Relaxed structures: Rb2PdPtO4

Films of Rb2PdPtO4 with (010) faces were cut to different thicknesses. Each has the bulk's composition, and bare surfaces. Indices refer to the conventional cell of the ordered crystal (Amm2). The in-plane lattice was held at the bulk's, and all atoms relaxed.

The (010) surface of Rb2PdPtO4 (Amm2), 4.9 Å film, relaxed in r2SCAN:
16
Lattice="12.016 0 0 0 5.9818 0 0 0 15.4268" pbc="T T F"
Rb 0.969 2.991 6.245
Rb 6.401 0 6.337
Pd 9.682 0 7.237
O 10.953 1.486 7.211
Pt 9.704 2.991 7.245
O 10.953 4.496 7.211
O 8.432 1.512 7.289
O 8.432 4.47 7.289
O 2.424 1.512 8.137
O 2.424 4.47 8.137
Pd 3.674 0 8.189
O 4.945 1.486 8.216
Pt 3.696 2.991 8.182
O 4.945 4.496 8.216
Rb 0.393 0 9.09
Rb 6.977 2.991 9.182

The (010) surface of Rb2PdPtO4 (Amm2), 4.9 Å film, relaxed in PBEsol:
16
Lattice="11.8011 0 0 0 5.9777 0 0 0 15.4268" pbc="T T F"
Rb 1.019 2.989 6.3
Rb 6.217 0 6.366
Pd 9.506 0 7.118
O 10.77 1.479 7.107
Pt 9.533 2.989 7.127
O 10.77 4.498 7.107
O 8.269 1.511 7.161
O 8.269 4.467 7.161
Pd 3.606 0 8.309
O 2.368 1.511 8.266
O 4.869 1.479 8.32
Pt 3.633 2.989 8.3
O 2.368 4.467 8.266
O 4.869 4.498 8.32
Rb 0.317 0 9.061
Rb 6.919 2.989 9.127

The (010) surface of Rb2PdPtO4 (Amm2), 7.3 Å film, relaxed in r2SCAN:
24
Lattice="12.016 0 0 0 5.9818 0 0 0 17.8537" pbc="T T F"
Pd 9.682 0 6.605
O 8.433 1.518 6.633
O 10.955 1.486 6.632
Pt 9.709 2.991 6.613
O 8.433 4.464 6.633
O 10.955 4.495 6.632
Rb 6.176 0 6.677
Rb 1.204 2.991 6.653
Rb 0.02 0 8.927
Pd 3.646 0 8.927
O 2.396 1.534 8.927
O 4.967 1.458 8.927
Pt 3.719 2.991 8.927
Rb 7.322 2.991 8.927
O 2.396 4.448 8.927
O 4.967 4.523 8.927
Rb 6.176 0 11.176
Pd 9.682 0 11.249
O 8.433 1.518 11.221
O 10.955 1.486 11.222
Rb 1.204 2.991 11.201
Pt 9.709 2.991 11.241
O 8.433 4.464 11.221
O 10.955 4.495 11.222

The (010) surface of Rb2PdPtO4 (Amm2), 7.3 Å film, relaxed in PBEsol:
24
Lattice="11.8011 0 0 0 5.9777 0 0 0 17.8537" pbc="T T F"
Pd 9.508 0 6.568
O 8.269 1.513 6.599
O 10.772 1.482 6.601
Pt 9.535 2.989 6.581
O 8.269 4.464 6.599
O 10.772 4.495 6.601
Rb 6.053 0 6.67
Rb 1.192 2.989 6.651
Pd 3.581 0 8.927
Rb 11.792 0 8.927
O 2.342 1.529 8.927
O 4.892 1.456 8.927
Pt 3.655 2.989 8.927
Rb 7.219 2.989 8.927
O 2.342 4.449 8.927
O 4.892 4.522 8.927
Rb 6.053 0 11.183
Rb 1.192 2.989 11.203
Pd 9.508 0 11.286
O 8.269 1.513 11.255
O 10.772 1.482 11.253
Pt 9.535 2.989 11.272
O 8.269 4.464 11.255
O 10.772 4.495 11.253

The (010) surface of Rb2PdPtO4 (Amm2), 9.7 Å film, relaxed in r2SCAN:
32
Lattice="12.016 0 0 0 5.9818 0 0 0 20.2805" pbc="T T F"
Rb 1.171 2.991 6.546
Rb 6.205 0 6.596
Pd 9.68 0 6.797
O 8.434 1.519 6.828
O 10.953 1.485 6.816
Pt 9.708 2.991 6.805
O 8.434 4.463 6.828
O 10.953 4.497 6.816
O 2.407 1.529 8.732
Pt 3.718 2.991 8.741
O 2.407 4.452 8.732
Pd 3.654 0 8.75
O 4.962 1.467 8.76
O 4.962 4.515 8.76
Rb 0.036 0 9.095
Rb 7.317 2.991 9.126
Rb 6.044 0 11.186
Rb 1.309 2.991 11.155
Pd 9.662 0 11.53
O 8.415 1.529 11.549
O 10.97 1.467 11.52
Pt 9.726 2.991 11.54
O 8.415 4.452 11.549
O 10.97 4.515 11.52
Pd 3.672 0 13.484
O 2.426 1.519 13.453
O 4.945 1.485 13.465
Pt 3.7 2.991 13.476
O 2.426 4.463 13.453
O 4.945 4.497 13.465
Rb 0.197 0 13.685
Rb 7.179 2.991 13.735

The (010) surface of Rb2PdPtO4 (Amm2), 9.7 Å film, relaxed in PBEsol:
32
Lattice="11.8011 0 0 0 5.9777 0 0 0 20.2805" pbc="T T F"
Rb 1.169 2.989 6.548
Rb 6.073 0 6.589
Pd 9.507 0 6.712
O 8.271 1.515 6.745
O 10.769 1.481 6.74
Pt 9.535 2.989 6.724
O 8.271 4.463 6.745
O 10.769 4.497 6.74
O 2.352 1.524 8.744
O 2.352 4.453 8.744
Pd 3.588 0 8.758
O 4.886 1.464 8.768
Pt 3.652 2.989 8.751
O 4.886 4.514 8.768
Rb 0.004 0 9.055
Rb 7.217 2.989 9.081
Rb 5.905 0 11.226
Rb 1.316 2.989 11.2
Pd 9.489 0 11.523
O 8.252 1.524 11.537
O 10.787 1.464 11.512
Pt 9.553 2.989 11.529
O 8.252 4.453 11.537
O 10.787 4.514 11.512
O 2.37 1.515 13.535
O 4.869 1.481 13.54
O 2.37 4.463 13.535
O 4.869 4.497 13.54
Pd 3.606 0 13.569
Pt 3.634 2.989 13.557
Rb 0.172 0 13.691
Rb 7.07 2.989 13.733

The (010) surface of Rb2PdPtO4 (Amm2), 12.1 Å film, relaxed in r2SCAN:
40
Lattice="12.016 0 0 0 5.9818 0 0 0 22.7074" pbc="T T F"
Rb 1.189 2.991 6.629
Rb 6.187 0 6.675
Pd 9.68 0 6.692
O 8.434 1.519 6.72
O 10.951 1.485 6.714
Pt 9.707 2.991 6.699
O 8.434 4.463 6.72
O 10.951 4.496 6.714
O 2.405 1.532 8.85
O 2.405 4.45 8.85
Pd 3.65 0 8.865
O 4.96 1.463 8.874
Pt 3.717 2.991 8.858
O 4.96 4.518 8.874
Rb 0.037 0 9.016
Rb 7.314 2.991 9.031
Rb 5.995 0 11.354
Pd 9.671 0 11.354
O 8.426 1.526 11.354
O 10.974 1.474 11.354
Rb 1.371 2.991 11.354
Pt 9.73 2.991 11.354
O 8.426 4.456 11.354
O 10.974 4.508 11.354
Rb 0.037 0 13.691
Rb 7.314 2.991 13.677
Pd 3.65 0 13.842
O 4.96 1.463 13.834
Pt 3.717 2.991 13.85
O 4.96 4.518 13.834
O 2.405 1.532 13.858
O 2.405 4.45 13.858
Rb 6.187 0 16.032
Pd 9.68 0 16.016
O 8.434 1.519 15.988
O 10.951 1.485 15.993
Pt 9.707 2.991 16.009
O 8.434 4.463 15.988
O 10.951 4.496 15.993
Rb 1.189 2.991 16.078

The (010) surface of Rb2PdPtO4 (Amm2), 12.1 Å film, relaxed in PBEsol:
40
Lattice="11.8011 0 0 0 5.9777 0 0 0 22.7074" pbc="T T F"
Rb 6.062 0 6.639
Pd 9.506 0 6.619
O 10.768 1.482 6.65
Rb 1.18 2.989 6.6
Pt 9.533 2.989 6.633
O 10.768 4.496 6.65
O 8.27 1.514 6.65
O 8.27 4.463 6.65
Pd 3.586 0 8.836
O 2.351 1.526 8.821
O 4.884 1.461 8.847
Pt 3.651 2.989 8.831
O 2.351 4.452 8.821
O 4.884 4.516 8.847
Rb 0.009 0 8.983
Rb 7.21 2.989 8.999
Rb 5.87 0 11.354
Pd 9.498 0 11.354
O 8.262 1.521 11.354
O 10.79 1.47 11.354
Rb 1.365 2.989 11.354
Pt 9.556 2.989 11.354
O 8.262 4.457 11.354
O 10.79 4.507 11.354
Rb 0.009 0 13.725
Rb 7.21 2.989 13.709
Pd 3.586 0 13.872
O 2.351 1.526 13.887
O 4.884 1.461 13.86
Pt 3.651 2.989 13.877
O 2.351 4.452 13.887
O 4.884 4.516 13.86
Rb 6.062 0 16.068
Pd 9.506 0 16.088
O 8.27 1.514 16.057
O 10.768 1.482 16.058
Rb 1.18 2.989 16.108
Pt 9.533 2.989 16.075
O 8.27 4.463 16.057
O 10.768 4.496 16.058
